Crystal record: Rb2CaCd2Te4 (C2/m)

Rb2CaCd2Te4 was derived from Cs2CaCd2Te4 (C2/m) by replacing Cs by Rb.

We optimised the atoms and lattice with plane-wave r2SCAN in our DFT code, keeping the symmetry. We then ran G0W0@r2SCAN (VASP) on the result. For comparison we relaxed it with PBEsol (our DFT code).

Computing times, on virtual CPUs of a shared AMD EPYC server
Method | k-points | One run
r2SCAN (our DFT code) | 5×3×5 | 1.8 min on 1 CPU
PBEsol (our DFT code) | 5×3×5 | 66 s on 1 CPU
r2SCAN+SOC (our DFT code) | 5×3×5 | 4.7 min on 4 CPUs
DD-PBE0 (VASP) | 3×2×3 | not given
HSE06 (our DFT code) | 4×2×4 | 91 s on 2 CPUs
G0W0@r2SCAN (VASP) | 3×2×3 | not given
evGW0@PBEsol (VASP) | 2×1×2 | not given
One run is the wall time to compute the 9-atom cell from scratch, at fixed geometry with those k-points, plus any analysis of its bands, orbitals and charges, which differs between methods. One run of DD-PBE0 (VASP) leaves out the run for its permittivity. Semilocal runs correct the energies, forces and stresses of HSE06 (our DFT code) for a coarse k-mesh, and a single run's time leaves them out.

The G0W0@r2SCAN gap is rough, as its basis and k-mesh aren't fully converged. Spin-orbit coupling is left out of the properties listed below, though the crystal holds Te.

The crystal is monoclinic (C2/m). Its primitive cell in POSCAR format:
Rb2CaCd2Te4
1.0
0 4.6086 0
-2.8036 0 8.2931
8.674 -2.3043 -0.0465
Ca Cd Te Rb
1 2 4 2
Direct
0 0 0
0.3298 0.022 0.6597
0.6702 0.978 0.3403
0.2055 0.1885 0.411
0.7945 0.8115 0.589
0.4862 0.241 0.9724
0.5138 0.759 0.0276
0.1239 0.5539 0.2477
0.8761 0.4461 0.7523

Ca has 6 Te at 3.19 to 3.41 Å.

Property | r2SCAN | G0W0@r2SCAN | PBEsol
Band gap (eV) | 1.86 | 2.65 | 1.33
Formation energy (eV/atom) | −1.152 | n/a | −0.933
Volume per atom (Å³) | 36.77 | n/a | 35.03
Mean static permittivity | 10.9 | n/a | 11.7
Bulk modulus (GPa) | n/a | n/a | 20
Harmonic-mean electron mass (m_e) | 0.258 | n/a | 0.190

In r2SCAN the gap is direct; the valence edge is mainly Te p. The self-consistent evGW0@PBEsol in the program VASP gives a band gap of 2.37 eV. SOGGA11 in the program VASP disagrees on the volume per atom, giving 42.88 Å³.

At 0 K, r2SCAN finds no imaginary vibration at the zone centre.